Relaxed structures: In4GaPAs4

Films of In4GaPAs4 with (100) faces were cut to different thicknesses. Each has the bulk's composition, and bare surfaces. Indices refer to the conventional cell of the ordered crystal (I-4m2). The in-plane lattice was held at the bulk's, and all atoms relaxed.

The (100) surface of In4GaPAs4 (I-4m2), 4.2 Å film, relaxed in PBEsol (VASP):
20
Lattice="4.2169 0 0 0 29.8255 0 0 0 15.1084" pbc="T T F"
As 2.108 23.879 6.062
As 2.108 11.955 6.213
As 2.108 18.251 6.182
As 2.108 6.455 6.258
P 2.108 0.223 6.466
In 0 24.976 7.136
In 0 13.108 7.214
Ga 0 7.312 7.302
In 0 19.328 7.263
In 0 1.271 7.378
In 2.108 16.184 7.731
In 2.108 4.416 7.846
Ga 2.108 22.225 7.807
In 2.108 28.02 7.894
In 2.108 10.064 7.973
P 0 15.135 8.643
As 0 3.338 8.926
As 0 21.368 8.85
As 0 26.868 8.895
As 0 8.966 9.046

The (100) surface of In4GaPAs4 (I-4m2), 6.3 Å film, relaxed in PBEsol (VASP):
30
Lattice="4.2169 0 0 0 29.8255 0 0 0 17.2169" pbc="T T F"
As 2.108 11.899 6.196
As 2.108 17.821 6.197
As 2.108 6.157 6.253
As 2.108 23.605 6.325
P 2.108 29.818 6.307
In 0 1.267 6.867
Ga 0 7.291 6.935
In 0 13.257 6.879
In 0 19.188 6.859
In 0 25.018 6.883
As 0 3.26 8.608
In 2.108 4.877 8.608
As 0 9.091 8.608
In 2.108 10.715 8.608
P 0 15.129 8.608
In 2.108 16.633 8.608
As 0 21.172 8.608
Ga 2.108 22.587 8.608
As 0 27.016 8.608
In 2.108 28.628 8.608
In 0 1.267 10.35
Ga 0 7.291 10.282
In 0 13.257 10.338
In 0 25.018 10.334
In 0 19.188 10.358
As 2.108 23.605 10.892
P 2.108 29.818 10.91
As 2.108 6.157 10.964
As 2.108 11.899 11.021
As 2.108 17.821 11.02

The (100) surface of In4GaPAs4 (I-4m2), 8.4 Å film, relaxed in PBEsol (VASP):
40
Lattice="4.2169 0 0 0 29.8255 0 0 0 19.3253" pbc="T T F"
As 2.108 6.201 6.196
As 2.108 11.936 6.237
As 2.108 17.829 6.237
P 2.108 29.812 6.189
As 2.108 23.591 6.306
In 0 1.197 6.879
Ga 0 7.239 7.023
In 0 19.131 7.038
In 0 24.937 7.011
In 0 13.191 7.116
In 2.108 4.729 8.399
In 2.108 28.523 8.389
In 2.108 10.536 8.481
In 2.108 16.529 8.54
Ga 2.108 22.485 8.503
As 0 3.163 8.582
As 0 26.966 8.626
As 0 8.967 8.74
As 0 21.132 8.703
P 0 15.074 8.787
P 2.108 0.161 10.539
As 2.108 6.219 10.623
As 2.108 23.88 10.585
As 2.108 12.053 10.699
As 2.108 18.076 10.743
In 0 1.616 10.785
Ga 0 7.572 10.822
In 0 25.449 10.844
In 0 13.61 10.937
In 0 19.642 10.926
In 2.108 28.104 12.209
In 2.108 4.218 12.287
In 2.108 10.025 12.314
Ga 2.108 22.152 12.302
In 2.108 16.11 12.446
As 0 8.678 13.02
As 0 2.916 13.089
P 0 14.9 13.136
As 0 21.114 13.13
As 0 26.849 13.088
